Relaxed structures: NbTi2C3

One point defect at a time was put into NbTi2C3: C vacancy (next to 3 Nb and 3 Ti); Ti vacancy; H interstitial. The perfect cell has 24 atoms. Its lattice was held, and the atoms relaxed.

NbTi2C3 (P-3m1), relaxed in r2SCAN:
{"group": "P-3m1", "cell": {"a": 3.103, "c": 7.572}, "sites": [["C", "1a", 0, 0, 0], ["C", "2d", "1/3", "2/3", 0.6717], ["Nb", "1b", 0, 0, 0.5], ["Ti", "2d", "1/3", "2/3", 0.1626]]}

NbTi2C3 (P-3m1), relaxed in r2SCAN+D3(BJ):
{"group": "P-3m1", "cell": {"a": 3.091, "c": 7.54}, "sites": [["C", "1a", 0, 0, 0], ["C", "2d", "1/3", "2/3", 0.672], ["Nb", "1b", 0, 0, 0.5], ["Ti", "2d", "1/3", "2/3", 0.1625]]}

A neutral C vacancy (next to 3 Nb and 3 Ti) in NbTi2C3 (P-3m1), 24-atom cell, relaxed in r2SCAN:
{"group": "P3m1", "cell": {"a": 6.206, "c": 7.572}, "sites": [["C", "1a", 0, 0, 0.0026], ["C", "1c", "2/3", "1/3", 0.6703], ["C", "3d", 0.0029, 0.5015, 0.003], ["C", "3d", 0.1668, 0.3335, 0.6716], ["C", "3d", 0.3333, 0.1667, 0.328], ["Nb", "1a", 0, 0, 0.4963], ["Nb", "3d", 0.5041, 0.0083, 0.5064], ["Ti", "1b", "1/3", "2/3", 0.8399], ["Ti", "1c", "2/3", "1/3", 0.1637], ["Ti", "3d", 0.1605, 0.3211, 0.156], ["Ti", "3d", 0.3344, 0.1672, 0.8348]]}

A neutral C vacancy (next to 3 Nb and 3 Ti) in NbTi2C3 (P-3m1), 24-atom cell, relaxed in PBEsol:
{"group": "P3m1", "cell": {"a": 6.16, "c": 7.512}, "sites": [["C", "1b", "1/3", "2/3", 0.6706], ["C", "1c", "2/3", "1/3", 0.002], ["C", "3d", 0.0002, 0.5001, 0.3275], ["C", "3d", 0.1653, 0.3307, 0.0029], ["C", "3d", 0.3329, 0.1664, 0.6721], ["Nb", "1c", "2/3", "1/3", 0.4966], ["Nb", "3d", 0.1707, 0.3414, 0.5062], ["Ti", "1a", 0, 0, 0.8394], ["Ti", "1b", "1/3", "2/3", 0.1639], ["Ti", "3d", 0.001, 0.5005, 0.8352], ["Ti", "3d", 0.3452, 0.1726, 0.1562]]}

A neutral C vacancy (next to 3 Nb and 3 Ti) in NbTi2C3 (P-3m1), 24-atom cell, relaxed in r2SCAN+D3(BJ):
{"group": "P3m1", "cell": {"a": 6.182, "c": 7.54}, "sites": [["C", "1a", 0, 0, 0.0027], ["C", "1c", "2/3", "1/3", 0.6704], ["C", "3d", 0.0029, 0.5015, 0.003], ["C", "3d", 0.1667, 0.3335, 0.6719], ["C", "3d", 0.3334, 0.1667, 0.3276], ["Nb", "1a", 0, 0, 0.4965], ["Nb", "3d", 0.5039, 0.0078, 0.5059], ["Ti", "1b", "1/3", "2/3", 0.8398], ["Ti", "1c", "2/3", "1/3", 0.1636], ["Ti", "3d", 0.1608, 0.3216, 0.1563], ["Ti", "3d", 0.3344, 0.1672, 0.8349]]}

A neutral Ti vacancy in NbTi2C3 (P-3m1), 24-atom cell, relaxed in r2SCAN:
{"group": "P3m1", "cell": {"a": 6.206, "c": 7.572}, "sites": [["C", "1a", 0, 0, 0.328], ["C", "1b", "1/3", "2/3", 0.6749], ["C", "1c", "2/3", "1/3", 0.9963], ["C", "3d", 0.1719, 0.3437, 0.0066], ["C", "3d", 0.3395, 0.1697, 0.6645], ["C", "3d", 0.5, 0, 0.3294], ["Nb", "1c", "2/3", "1/3", 0.4927], ["Nb", "3d", 0.1646, 0.3292, 0.5059], ["Ti", "1b", "1/3", "2/3", 0.1655], ["Ti", "3d", 0.0012, 0.5006, 0.8386], ["Ti", "3d", 0.3274, 0.1637, 0.1567]]}

A neutral Ti vacancy in NbTi2C3 (P-3m1), 24-atom cell, relaxed in PBEsol:
{"group": "P3m1", "cell": {"a": 6.16, "c": 7.512}, "sites": [["C", "1a", 0, 0, 0.3273], ["C", "1b", "1/3", "2/3", 0.6751], ["C", "1c", "2/3", "1/3", 0.9971], ["C", "3d", 0, 0.5, 0.3284], ["C", "3d", 0.171, 0.342, 0.0053], ["C", "3d", 0.3381, 0.1691, 0.6667], ["Nb", "1c", "2/3", "1/3", 0.4938], ["Nb", "3d", 0.1649, 0.3298, 0.5051], ["Ti", "1b", "1/3", "2/3", 0.1655], ["Ti", "3d", 0.001, 0.5005, 0.8382], ["Ti", "3d", 0.3284, 0.1642, 0.1576]]}

A neutral Ti vacancy in NbTi2C3 (P-3m1), 24-atom cell, relaxed in r2SCAN+D3(BJ):
{"group": "P3m1", "cell": {"a": 6.182, "c": 7.54}, "sites": [["C", "1a", 0, 0, 0.3277], ["C", "1b", "1/3", "2/3", 0.6751], ["C", "1c", "2/3", "1/3", 0.9965], ["C", "3d", 0.1716, 0.3432, 0.0062], ["C", "3d", 0.339, 0.1695, 0.6652], ["C", "3d", 0.5, 0, 0.3291], ["Nb", "1c", "2/3", "1/3", 0.4931], ["Nb", "3d", 0.1646, 0.3293, 0.5058], ["Ti", "1b", "1/3", "2/3", 0.1653], ["Ti", "3d", 0.0012, 0.5006, 0.8387], ["Ti", "3d", 0.3275, 0.1638, 0.1567]]}

A neutral H interstitial in NbTi2C3 (P-3m1), 24-atom cell, relaxed in r2SCAN:
25
Lattice="6.2063 0 0 -3.1031 5.3748 0 0 0 7.5722" pbc="T T T"
C 1.584 2.629 0.032
C 4.637 2.606 0.015
C 0.028 5.324 0.032
C 3.13 5.319 0.044
H -0.647 3.138 0.4
Ti 0.058 1.669 1.318
Ti 3.122 1.731 1.281
Ti 1.565 4.415 1.267
Ti -1.567 4.483 1.318
C 1.576 0.838 2.523
C 4.681 0.837 2.52
C 0.024 3.526 2.518
C 3.127 3.528 2.52
Nb 1.586 2.63 3.816
Nb 4.685 2.633 3.817
Nb 0.03 5.326 3.816
Nb 3.126 5.317 3.842
C 0.03 1.739 5.124
C 3.136 1.739 5.125
C -1.52 4.423 5.124
C 1.584 4.426 5.119
Ti 0.068 3.551 6.286
Ti 1.588 0.845 6.377
Ti 4.688 0.829 6.36
Ti 3.124 3.538 6.36

A neutral H interstitial in NbTi2C3 (P-3m1), 24-atom cell, relaxed in PBEsol:
25
Lattice="6.1601 0 0 -3.0801 5.3348 0 0 0 7.5124" pbc="T T T"
C 1.569 2.609 0.032
C 4.612 2.591 0.018
C 0.025 5.282 0.032
C 3.104 5.277 0.04
H -0.603 3.138 0.415
Ti 0.053 1.658 1.302
Ti 3.098 1.717 1.269
Ti -1.556 4.445 1.302
Ti 1.554 4.383 1.257
C 1.564 0.832 2.501
C 4.644 0.829 2.496
C 0.023 3.498 2.493
C 3.101 3.501 2.496
Nb 1.572 2.61 3.787
Nb 4.648 2.612 3.787
Nb 0.028 5.285 3.787
Nb 3.102 5.277 3.808
C 0.028 1.724 5.086
C 3.11 1.724 5.088
C -1.511 4.39 5.086
C 1.571 4.392 5.08
Ti 0.061 3.521 6.242
Ti 1.573 0.837 6.323
Ti 4.651 0.823 6.31
Ti 3.1 3.51 6.31

A neutral H interstitial in NbTi2C3 (P-3m1), 24-atom cell, relaxed in r2SCAN+D3(BJ):
25
Lattice="6.1819 0 0 -3.091 5.3537 0 0 0 7.5399" pbc="T T T"
C 1.577 2.619 0.032
C 4.621 2.596 0.015
C 0.027 5.303 0.032
C 3.117 5.298 0.042
H -0.639 3.129 0.401
Ti 0.057 1.663 1.31
Ti 3.109 1.724 1.274
Ti 1.559 4.398 1.261
Ti -1.56 4.464 1.31
C 1.57 0.835 2.51
C 4.662 0.833 2.507
C 0.024 3.512 2.505
C 3.115 3.514 2.507
Nb 1.58 2.619 3.8
Nb 4.666 2.623 3.801
Nb 0.029 5.305 3.8
Nb 3.114 5.296 3.825
C 0.029 1.732 5.104
C 3.123 1.732 5.105
C -1.514 4.406 5.104
C 1.577 4.408 5.099
Ti 1.581 0.842 6.349
Ti 4.67 0.826 6.333
Ti 0.067 3.536 6.262
Ti 3.112 3.524 6.333
